Orthorhombic LaCo2Zn5 from first principles

The starting structure is a calculated one from the Alexandria database (agm003480698).

How was it computed?
Structure relaxed by r2SCAN in our DFT code. Also run on that structure: the hybrid HSE06 (our DFT code). Relaxed separately: PBEsol (our DFT code) and the machine-learned potential SevenNet-l3i5.

Computing times, on virtual CPUs of a shared AMD EPYC server
Method | k-points | One run
r2SCAN (our DFT code) | 10×10×10 | 2.2 min on 1 CPU
r2SCAN (VASP) | 10×10×10 | not given
PBEsol (our DFT code) | 10×10×10 | 91 s on 1 CPU
r2SCAN+rVV10 (our DFT code) | 10×10×10 | 89 s on 1 CPU
HSE06 (our DFT code) | 10×10×10 | 71 s on 16 CPUs
HSE12s (our DFT code) | 10×10×10 | 80 s on 16 CPUs
SevenNet-l3i5 | n/a | under 1 s on 1 CPU
One run is the wall time to compute the 8-atom cell from scratch, at fixed geometry with those k-points, plus any analysis of its bands, orbitals and charges, which differs between methods.

The properties listed below are for a state with no moment on Co. HSE06 tends to make a metal's bands too wide and its moments too large, so a GGA is often nearer to measurement. The density of states is a broadened average over interpolated bands, and can be 20% or more from the value at the Fermi level itself.

Where are the atoms?
data_LaCo2Zn5
_symmetry_space_group_name_H-M 'Immm'
_symmetry_Int_Tables_number 71
_cell_length_a 3.912
_cell_length_b 7.206
_cell_length_c 9.113
_cell_angle_alpha 90
_cell_angle_beta 90
_cell_angle_gamma 90
loop_
_atom_site_label
_atom_site_fract_x
_atom_site_fract_y
_atom_site_fract_z
Co1 0.5 0 0.2407
Zn1 0 0.5 0
Zn2 0 0.1801 0.3367
La1 0 0 0

What does the calculation predict?
Formation energy (eV/atom): r2SCAN gives −0.079, PBEsol gives −0.139, SevenNet-l3i5 gives −0.215
Volume per atom (Å³): r2SCAN gives 16.06, PBEsol gives 15.56, SevenNet-l3i5 gives 16.55
Bulk modulus (GPa): PBEsol gives 88, SevenNet-l3i5 gives 87
Density of states at E_F (states/eV per atom): r2SCAN gives 0.54, HSE06 gives 0.39, PBEsol gives 0.57
Shear modulus (GPa): PBEsol gives 33, SevenNet-l3i5 gives 25
Debye temperature from elasticity (K): PBEsol gives 277, SevenNet-l3i5 gives 245
Highest phonon at Γ (cm⁻¹): PBEsol gives 265, SevenNet-l3i5 gives 250

It has no band gap in r2SCAN. It has none in HSE06 or HSE12s either.

What is known of its stability?
At 0 K, PBEsol finds no imaginary vibration at the zone centre.